Orthorhombic Nb4VN5 from first principles

The starting structure is that of NbN (P-6m2), with 1/5 of the Nb replaced by V in one ordered arrangement.

Structure relaxed by PBE in the program VASP. Relaxed separately: the machine-learned potential PET-OMAD-S.

Computing times, on virtual CPUs of a shared server
Method | k-points | One run
PBE (VASP) | 10×6×6 | not given
r2SCAN (GPAW) | 10×6×6 | 11 min on 8 CPUs
PET-OMAD-S | n/a | under 1 s on 1 CPU
One run is the wall time to compute the 10-atom cell from scratch, at fixed geometry with those k-points, plus any analysis of its bands, orbitals and charges, which differs between methods.

The density of states is a broadened average over interpolated bands, and can be 20% or more from the value at the Fermi level itself.

The crystal is orthorhombic (Amm2). Its primitive cell in JSON:
{"lattice_angstrom": [[2.8411, 0.0, 0.0], [0.0, 7.3053, 2.5298], [0.0, -7.3053, 2.5298]], "species": ["N", "N", "N", "N", "N", "V", "Nb", "Nb", "Nb", "Nb"], "fractional": [[0.0, 0.9328, 0.1253], [0.0, 0.5434, 0.5434], [0.0, 0.1253, 0.9328], [0.0, 0.7319, 0.3327], [0.0, 0.3327, 0.7319], [0.5, 0.8674, 0.8674], [0.5, 0.2678, 0.4643], [0.5, 0.4643, 0.2678], [0.5, 0.0654, 0.669], [0.5, 0.669, 0.0654]]}

Property | Method and value
Formation energy (eV/atom) | PBE gives −1.141, PET-OMAD-S gives −1.327
Volume per atom (Å³) | PBE gives 10.50, PET-OMAD-S gives 10.24
Bulk modulus (GPa) | PET-OMAD-S gives 300
Density of states at E_F (states/eV per atom) | PBE gives 0.14

It has no band gap in PBE, and the states at the Fermi level are mainly Nb d and V d.

At 0 K, PET-OMAD-S finds no imaginary vibration in a supercell of 40 atoms.